Tetragonal V4CoSb2 from first principles

The starting structure is that of Ti4NiBi2 (I4/mcm), with Ti replaced by V, Bi replaced by Sb, and Ni replaced by Co.

VASP relaxed the atoms and the lattice in PBE, with PBE PAW potentials (V_pv, Co, Sb), a 520 eV cutoff, Gaussian smearing of 0.1 eV and 6×6×6 k-points along the computed cell's own vectors. The spins are collinear and spin–orbit coupling is left out, so no moment has an orbital part. An atom's moment is the part within a sphere round it, so the atoms' moments needn't add up to the cell's.

Computing times, on virtual CPUs of a shared Intel Xeon server
Method | k-points | Work | Runs | Total CPU time
PBE (VASP) | 6×6×6 | 1 cell of 14 atoms, relaxed | 7 | 20 h
A total includes any relaxation, mostly from another method's geometry, and further runs for band edges, spin states, other properties or references, whose cells and meshes can differ.

The PBE formation energy is against the pure elements, each relaxed by the same method, and has no fitted corrections. In a test on known compounds, such values lay typically 0.05 eV per atom from measured enthalpies, and over 0.18 in one case of ten. It doesn't show whether the crystal is stable against other compounds.

Property | Method and value
Net spin moment of the 14-atom cell | PBE gives 0.22 μB
Formation energy | PBE gives −0.121 eV/atom
Volume | PBE gives 16.29 Å³ per atom

In PBE the state given has no atom with a moment of 0.1 μB or more, and no gap or one of under 0.1 eV. Its spins started with sizes of 2.5 μB on V and 2.5 μB on Co. The crystal was first relaxed from a start with parallel spins, and two other patterns of signs were then tried at that geometry. Both ended with much the same moments as the first. An order that wasn't tried may lie lower. The relaxation kept the symmetry of the atoms and their starting spins. Any distortions of under 0.02 Å were then averaged out.

The crystal is tetragonal, I4/mcm (No. 140), with a = 9.984 Å, c = 4.577 Å. These and the sites are of the conventional cell, and the computed one has 14 atoms.

Element | Site | Position | Spin moment in PBE (μB)
V | 16k | 0.2011, 0.0802, 0 | 0.02
Co | 4a | 0, 0, 1/4 | 0.02
Sb | 8h | 0.1440, 0.3560, 0 | 0.00